Relaxed structures: InBi

Films of InBi with (100) faces were cut to different thicknesses. Each has the bulk's composition, and bare surfaces. The in-plane lattice was held at the bulk's, and all atoms relaxed.

InBi (P4/nmm), relaxed in PBE (VASP):
{"group": "P4/nmm", "origin": 2, "cell": {"a": 4.961, "c": 5.088}, "sites": [["Bi", "2c", 0.25, 0.25, 0.616], ["In", "2a", 0.25, 0.75, 0]]}

The (100) surface of InBi (P4/nmm), 7.5 Å film, relaxed in PBE (VASP):
6
Lattice="4.9611 0 0 0 5.0869 0 0 0 17.9742" pbc="T T F"
In 2.481 5.061 6.513
Bi 0 2.913 6.706
In 0 0.057 8.987
Bi 2.481 2.343 8.987
Bi 0 2.913 11.268
In 2.481 5.061 11.461

The (100) surface of InBi (P4/nmm), 9.9 Å film, relaxed in PBE (VASP):
8
Lattice="4.9611 0 0 0 5.0869 0 0 0 20.4614" pbc="T T F"
In 2.481 4.938 6.574
Bi 0 3.045 6.722
Bi 2.481 2.08 8.817
In 0 0.023 9.101
In 2.481 5.064 11.36
Bi 0 3.007 11.644
Bi 2.481 2.042 13.739
In 0 0.149 13.888

The (100) surface of InBi (P4/nmm), 12.4 Å film, relaxed in PBE (VASP):
10
Lattice="4.9611 0 0 0 5.0869 0 0 0 22.9485" pbc="T T F"
In 2.481 5.068 6.5
Bi 0 2.997 6.744
Bi 2.481 2.253 8.808
In 0 5.073 9.144
In 2.481 0.008 11.474
Bi 0 2.819 11.474
In 0 5.073 13.805
Bi 2.481 2.253 14.141
Bi 0 2.997 16.204
In 2.481 5.068 16.449

The (100) surface of InBi (P4/nmm), 14.9 Å film, relaxed in PBE (VASP):
12
Lattice="4.9611 0 0 0 5.0869 0 0 0 25.4356" pbc="T T F"
In 2.481 4.813 6.58
Bi 0 2.961 6.656
Bi 2.481 1.923 8.804
In 0 4.969 9.038
In 2.481 5.076 11.431
Bi 0 3.061 11.591
Bi 2.481 2.026 13.845
In 0 0.011 14.005
In 2.481 0.118 16.397
Bi 0 3.163 16.632
Bi 2.481 2.126 18.78
In 0 0.274 18.856
